Relaxed structures: LiC

Films of LiC with (010) faces were cut to different thicknesses. Each has the bulk's composition, and bare surfaces. The in-plane lattice was held at the bulk's, and all atoms relaxed.

The (010) surface of LiC (Immm), 4.8 Å film, relaxed in PBEsol (GPAW):
8
Lattice="5.3405 0 0 0 3.588 0 0 0 16.6625" pbc="T T F"
C 2.67 1.794 6.761
Li 1.431 0 7.097
Li 3.91 0 7.097
C 2.67 1.794 8.02
C 0 0 8.643
Li 1.239 1.794 9.566
Li 4.101 1.794 9.566
C 0 0 9.902

The (010) surface of LiC (Immm), 9.6 Å film, relaxed in PBEsol (GPAW):
16
Lattice="5.3405 0 0 0 3.588 0 0 0 21.4702" pbc="T T F"
C 2.67 1.794 6.625
Li 1.419 0 7.134
Li 3.921 0 7.134
C 2.67 1.794 7.884
C 0 0 8.793
Li 1.391 1.794 9.589
Li 3.95 1.794 9.589
C 0 0 10.053
C 2.67 1.794 11.417
Li 1.279 0 11.881
Li 4.061 0 11.881
C 2.67 1.794 12.677
C 0 0 13.586
Li 1.251 1.794 14.336
Li 4.09 1.794 14.336
C 0 0 14.845

The (010) surface of LiC (Immm), 12.0 Å film, relaxed in PBEsol (GPAW):
20
Lattice="5.3405 0 0 0 3.588 0 0 0 23.874" pbc="T T F"
C 2.67 1.794 6.584
Li 1.417 0 7.14
Li 3.923 0 7.14
C 2.67 1.794 7.843
C 0 0 8.83
Li 1.388 1.794 9.546
Li 3.952 1.794 9.546
C 0 0 10.092
C 2.67 1.794 11.309
Li 1.272 0 11.937
Li 4.069 0 11.937
C 2.67 1.794 12.565
C 0 0 13.782
Li 1.388 1.794 14.328
Li 3.952 1.794 14.328
C 0 0 15.044
C 2.67 1.794 16.031
Li 1.417 0 16.734
Li 3.923 0 16.734
C 2.67 1.794 17.29
